Relaxed structures: GaP

Biaxial strain was applied to GaP in the (10-10) plane. Positive strain is tensile. The atoms and the rest of the lattice relaxed, so that the only stress is the imposed one.

GaP (P63mc), relaxed in PBEsol+D3(BJ) (SIESTA):
{"group": "P6_3mc", "cell": {"a": 3.821, "c": 6.306}, "sites": [["Ga", "2b", "1/3", "2/3", 0.0002], ["P", "2b", "1/3", "2/3", 0.3738]]}

GaP (P63mc), +1.2% biaxial strain in the (10-10) plane, relaxed in r2SCAN (VASP):
{"group": "Cmc2_1", "cell": {"a": 3.886, "b": 6.612, "c": 6.412}, "sites": [["Ga", "4a", 0, 0.3335, 0.5006], ["P", "4a", 0, 0.3314, 0.8734]]}

GaP (P63mc), +1.2% biaxial strain in the (10-10) plane, relaxed in PBEsol (Quantum ESPRESSO):
{"group": "Cmc2_1", "cell": {"a": 3.877, "b": 6.592, "c": 6.391}, "sites": [["Ga", "4a", 0, 0.3335, 0.9994], ["P", "4a", 0, 0.3312, 0.6266]]}

GaP (P63mc), +1.2% biaxial strain in the (10-10) plane, relaxed in LDA (GPAW):
{"group": "Cmc2_1", "cell": {"a": 3.877, "b": 6.587, "c": 6.391}, "sites": [["Ga", "4a", 0, 0.3335, 0.5007], ["P", "4a", 0, 0.3311, 0.8733]]}

GaP (P63mc), +1.2% biaxial strain in the (10-10) plane, relaxed in PBEsol+D3(BJ) (SIESTA):
{"group": "Cmc2_1", "cell": {"a": 3.867, "b": 6.574, "c": 6.382}, "sites": [["Ga", "4a", 0, 0.3334, 0.5008], ["P", "4a", 0, 0.3312, 0.8732]]}

GaP (P63mc), +2.4% biaxial strain in the (10-10) plane, relaxed in r2SCAN (VASP):
{"group": "Cmc2_1", "cell": {"a": 3.932, "b": 6.575, "c": 6.488}, "sites": [["Ga", "4a", 0, 0.3335, 0.501], ["P", "4a", 0, 0.3297, 0.873]]}

GaP (P63mc), +2.4% biaxial strain in the (10-10) plane, relaxed in PBEsol (Quantum ESPRESSO):
{"group": "Cmc2_1", "cell": {"a": 3.923, "b": 6.552, "c": 6.467}, "sites": [["Ga", "4a", 0, 0.3336, 0.501], ["P", "4a", 0, 0.3292, 0.873]]}

GaP (P63mc), +2.4% biaxial strain in the (10-10) plane, relaxed in LDA (GPAW):
{"group": "Cmc2_1", "cell": {"a": 3.923, "b": 6.543, "c": 6.467}, "sites": [["Ga", "4a", 0, 0.3336, 0.5012], ["P", "4a", 0, 0.329, 0.8728]]}

GaP (P63mc), +2.4% biaxial strain in the (10-10) plane, relaxed in PBEsol+D3(BJ) (SIESTA):
{"group": "Cmc2_1", "cell": {"a": 3.913, "b": 6.534, "c": 6.457}, "sites": [["Ga", "4a", 0, 0.3339, 0.5013], ["P", "4a", 0, 0.3288, 0.8727]]}

GaP (P63mc), +3.6% biaxial strain in the (10-10) plane, relaxed in r2SCAN (VASP):
{"group": "Cmc2_1", "cell": {"a": 3.978, "b": 6.539, "c": 6.564}, "sites": [["Ga", "4a", 0, 0.3339, 0.9987], ["P", "4a", 0, 0.3277, 0.6273]]}

GaP (P63mc), +3.6% biaxial strain in the (10-10) plane, relaxed in PBEsol (Quantum ESPRESSO):
{"group": "Cmc2_1", "cell": {"a": 3.969, "b": 6.514, "c": 6.543}, "sites": [["Ga", "4a", 0, 0.3337, 0.5014], ["P", "4a", 0, 0.3274, 0.8726]]}

GaP (P63mc), +3.6% biaxial strain in the (10-10) plane, relaxed in LDA (GPAW):
{"group": "Cmc2_1", "cell": {"a": 3.969, "b": 6.501, "c": 6.543}, "sites": [["Ga", "4a", 0, 0.3336, 0.9985], ["P", "4a", 0, 0.3271, 0.6275]]}

GaP (P63mc), +3.6% biaxial strain in the (10-10) plane, relaxed in PBEsol+D3(BJ) (SIESTA):
{"group": "Cmc2_1", "cell": {"a": 3.959, "b": 6.497, "c": 6.533}, "sites": [["Ga", "4a", 0, 0.3337, 0.9983], ["P", "4a", 0, 0.3271, 0.6277]]}

GaP (P63mc), +3.6% biaxial strain in the (10-10) plane, other dimensions held, relaxed in r2SCAN (VASP):
{"group": "Cmc2_1", "cell": {"a": 3.978, "b": 6.651, "c": 6.564}, "sites": [["Ga", "4a", 0, 0.3335, 0.9992], ["P", "4a", 0, 0.33, 0.6268]]}

GaP (P63mc), +3.6% biaxial strain in the (10-10) plane, other dimensions held, relaxed in PBEsol (Quantum ESPRESSO):
{"group": "Cmc2_1", "cell": {"a": 3.969, "b": 6.635, "c": 6.543}, "sites": [["Ga", "4a", 0, 0.3337, 0.5008], ["P", "4a", 0, 0.3296, 0.8732]]}

GaP (P63mc), +3.6% biaxial strain in the (10-10) plane, other dimensions held, relaxed in LDA (GPAW):
{"group": "Cmc2_1", "cell": {"a": 3.969, "b": 6.635, "c": 6.543}, "sites": [["Ga", "4a", 0, 0.3336, 0.9992], ["P", "4a", 0, 0.3296, 0.6268]]}

GaP (P63mc), +3.6% biaxial strain in the (10-10) plane, other dimensions held, relaxed in PBEsol+D3(BJ) (SIESTA):
{"group": "Cmc2_1", "cell": {"a": 3.959, "b": 6.619, "c": 6.533}, "sites": [["Ga", "4a", 0, 0.3337, 0.999], ["P", "4a", 0, 0.3294, 0.627]]}
